Relaxed structures: RhNi3

Films of RhNi3 with (111) faces were cut to different thicknesses. Each has the bulk's composition, and bare surfaces. The in-plane lattice was held at the bulk's, and all atoms relaxed.

RhNi3 (Pm-3m), spin-polarized, relaxed in PBEsol:
{"group": "Pm-3m", "cell": {"a": 3.563}, "sites": [["Ni", "3c", 0, 0.5, 0.5], ["Rh", "1a", 0, 0, 0]]}

The (111) surface of RhNi3 (Pm-3m), 4.1 Å film, spin-polarized, relaxed in PBEsol:
8
Lattice="5.0384 0 0 -2.5192 4.3633 0 0 0 15.0564" pbc="T T F"
Ni 0 1.444 6.541
Rh 2.519 1.454 6.512
Ni -1.269 3.642 6.541
Ni 1.269 3.642 6.541
Ni 1.25 0.722 8.515
Ni 3.788 0.722 8.515
Rh 0 2.909 8.544
Ni 2.519 2.92 8.515

The (111) surface of RhNi3 (Pm-3m), 6.2 Å film, spin-polarized, relaxed in PBEsol:
12
Lattice="5.0384 0 0 -2.5192 4.3633 0 0 0 17.1128" pbc="T T F"
Ni 0 1.438 6.549
Rh 2.519 1.454 6.493
Ni -1.273 3.644 6.549
Ni 1.273 3.644 6.549
Ni 1.26 0.727 8.556
Ni 3.779 0.727 8.556
Rh 0 2.909 8.556
Ni 2.519 2.909 8.556
Rh 0 0 10.62
Ni 2.519 0.016 10.564
Ni 1.273 2.174 10.564
Ni 3.765 2.174 10.564

The (111) surface of RhNi3 (Pm-3m), 8.2 Å film, spin-polarized, relaxed in PBEsol:
16
Lattice="5.0384 0 0 -2.5192 4.3633 0 0 0 19.1693" pbc="T T F"
Ni 0 1.431 6.547
Rh 2.519 1.454 6.491
Ni -1.28 3.648 6.547
Ni 1.28 3.648 6.547
Rh 0 2.909 8.546
Ni 1.264 0.73 8.561
Ni 3.774 0.73 8.561
Ni 2.519 2.904 8.561
Rh 0 0 10.623
Ni 2.519 0.005 10.608
Ni 1.264 2.179 10.608
Ni 3.774 2.179 10.608
Ni 0 1.478 12.623
Ni -1.239 3.624 12.623
Ni 1.239 3.624 12.623
Rh 2.519 1.454 12.678
